Relaxed structures: Ti2Ni9Sb

In Ti2Ni9Sb, one Sb atom in 4 was replaced by Si or Pb. All runs used one cell of 48 atoms, in which the atoms and the lattice relaxed.

Ti2Ni9Sb (P4/mmm), relaxed in SOGGA (VASP):
{"group": "P4/mmm", "cell": {"a": 3.593, "c": 10.738}, "sites": [["Ni", "1c", 0.5, 0.5, 0], ["Ni", "2e", 0, 0.5, 0.5], ["Ni", "2h", 0.5, 0.5, 0.3368], ["Ni", "4i", 0, 0.5, 0.1755], ["Sb", "1a", 0, 0, 0], ["Ti", "2g", 0, 0, 0.3376]]}

Ti2Ni9Sb (P4/mmm), relaxed in HSE06 (our DFT code):
{"group": "P4/mmm", "cell": {"a": 3.609, "c": 10.794}, "sites": [["Ni", "1c", 0.5, 0.5, 0], ["Ni", "2e", 0, 0.5, 0.5], ["Ni", "2h", 0.5, 0.5, 0.337], ["Ni", "4i", 0, 0.5, 0.1758], ["Sb", "1a", 0, 0, 0], ["Ti", "2g", 0, 0, 0.3372]]}

Si substituting for Sb in Ti2Ni9Sb (P4/mmm), 1 in 4, relaxed in r2SCAN (our DFT code):
{"group": "I4/mmm", "cell": {"a": 7.193, "c": 21.537}, "sites": [["Ni", "8h", 0.2381, 0.2381, 0], ["Ni", "16m", 0.2497, 0.2497, 0.1675], ["Ni", "16n", 0, 0.2429, 0.0854], ["Ni", "16n", 0, 0.2504, 0.4134], ["Ni", "16n", 0, 0.2509, 0.2501], ["Sb", "2b", 0, 0, 0.5], ["Sb", "4c", 0, 0.5, 0], ["Si", "2a", 0, 0, 0], ["Ti", "4e", 0, 0, 0.1688], ["Ti", "4e", 0, 0, 0.3315], ["Ti", "8g", 0, 0.5, 0.1674]]}

Si substituting for Sb in Ti2Ni9Sb (P4/mmm), 1 in 4, relaxed in PBEsol (our DFT code):
{"group": "I4/mmm", "cell": {"a": 7.167, "c": 21.478}, "sites": [["Ni", "8h", 0.2384, 0.2384, 0], ["Ni", "16m", 0.2498, 0.2498, 0.1676], ["Ni", "16n", 0, 0.2433, 0.0856], ["Ni", "16n", 0, 0.2504, 0.4133], ["Ni", "16n", 0, 0.2508, 0.2501], ["Sb", "2b", 0, 0, 0.5], ["Sb", "4c", 0, 0.5, 0], ["Si", "2a", 0, 0, 0], ["Ti", "4e", 0, 0, 0.1688], ["Ti", "4e", 0, 0, 0.3315], ["Ti", "8g", 0, 0.5, 0.1675]]}

Si substituting for Sb in Ti2Ni9Sb (P4/mmm), 1 in 4, relaxed in SOGGA (VASP):
{"group": "I4/mmm", "cell": {"a": 7.146, "c": 21.402}, "sites": [["Ni", "8h", 0.239, 0.239, 0], ["Ni", "16m", 0.2497, 0.2497, 0.1676], ["Ni", "16n", 0, 0.2433, 0.0855], ["Ni", "16n", 0, 0.2504, 0.4134], ["Ni", "16n", 0, 0.2508, 0.2501], ["Sb", "2b", 0, 0, 0.5], ["Sb", "4c", 0, 0.5, 0], ["Si", "2a", 0, 0, 0], ["Ti", "4e", 0, 0, 0.1687], ["Ti", "4e", 0, 0, 0.3315], ["Ti", "8g", 0, 0.5, 0.1675]]}

Si substituting for Sb in Ti2Ni9Sb (P4/mmm), 1 in 4, relaxed in HSE06 (our DFT code):
{"group": "I4/mmm", "cell": {"a": 7.177, "c": 21.518}, "sites": [["Ni", "8h", 0.2367, 0.2367, 0], ["Ni", "16m", 0.2499, 0.2499, 0.1677], ["Ni", "16n", 0, 0.2435, 0.0858], ["Ni", "16n", 0, 0.25, 0.4134], ["Ni", "16n", 0, 0.2508, 0.2501], ["Sb", "2b", 0, 0, 0.5], ["Sb", "4c", 0, 0.5, 0], ["Si", "2a", 0, 0, 0], ["Ti", "4e", 0, 0, 0.1686], ["Ti", "4e", 0, 0, 0.3316], ["Ti", "8g", 0, 0.5, 0.1673]]}

Pb substituting for Sb in Ti2Ni9Sb (P4/mmm), 1 in 4, relaxed in r2SCAN (our DFT code):
{"group": "I4/mmm", "cell": {"a": 7.246, "c": 21.664}, "sites": [["Ni", "8h", 0.2458, 0.2458, 0.5], ["Ni", "16m", 0.2499, 0.2499, 0.3314], ["Ni", "16n", 0, 0.2494, 0.4117], ["Ni", "16n", 0, 0.2497, 0.2499], ["Ni", "16n", 0, 0.2533, 0.0889], ["Pb", "2a", 0, 0, 0], ["Sb", "2b", 0, 0, 0.5], ["Sb", "4c", 0, 0.5, 0], ["Ti", "4e", 0, 0, 0.1685], ["Ti", "4e", 0, 0, 0.331], ["Ti", "8g", 0, 0.5, 0.1694]]}

Pb substituting for Sb in Ti2Ni9Sb (P4/mmm), 1 in 4, relaxed in PBEsol (our DFT code):
{"group": "I4/mmm", "cell": {"a": 7.219, "c": 21.591}, "sites": [["Ni", "8h", 0.246, 0.246, 0.5], ["Ni", "16m", 0.2498, 0.2498, 0.3314], ["Ni", "16n", 0, 0.2495, 0.4117], ["Ni", "16n", 0, 0.2497, 0.2499], ["Ni", "16n", 0, 0.2532, 0.0889], ["Pb", "2a", 0, 0, 0], ["Sb", "2b", 0, 0, 0.5], ["Sb", "4c", 0, 0.5, 0], ["Ti", "4e", 0, 0, 0.1685], ["Ti", "4e", 0, 0, 0.331], ["Ti", "8g", 0, 0.5, 0.1693]]}

Pb substituting for Sb in Ti2Ni9Sb (P4/mmm), 1 in 4, relaxed in SOGGA (VASP):
{"group": "I4/mmm", "cell": {"a": 7.197, "c": 21.514}, "sites": [["Ni", "8h", 0.2462, 0.2462, 0.5], ["Ni", "16m", 0.2498, 0.2498, 0.3314], ["Ni", "16n", 0, 0.2495, 0.4119], ["Ni", "16n", 0, 0.2498, 0.2499], ["Ni", "16n", 0, 0.253, 0.0887], ["Pb", "2a", 0, 0, 0], ["Sb", "2b", 0, 0, 0.5], ["Sb", "4c", 0, 0.5, 0], ["Ti", "4e", 0, 0, 0.1685], ["Ti", "4e", 0, 0, 0.331], ["Ti", "8g", 0, 0.5, 0.1693]]}

Pb substituting for Sb in Ti2Ni9Sb (P4/mmm), 1 in 4, relaxed in HSE06 (our DFT code):
{"group": "I4/mmm", "cell": {"a": 7.228, "c": 21.642}, "sites": [["Ni", "8h", 0.2456, 0.2456, 0.5], ["Ni", "16m", 0.25, 0.25, 0.3313], ["Ni", "16n", 0, 0.2492, 0.4117], ["Ni", "16n", 0, 0.2499, 0.2499], ["Ni", "16n", 0, 0.2531, 0.089], ["Pb", "2a", 0, 0, 0], ["Sb", "2b", 0, 0, 0.5], ["Sb", "4c", 0, 0.5, 0], ["Ti", "4e", 0, 0, 0.1685], ["Ti", "4e", 0, 0, 0.3312], ["Ti", "8g", 0, 0.5, 0.1691]]}
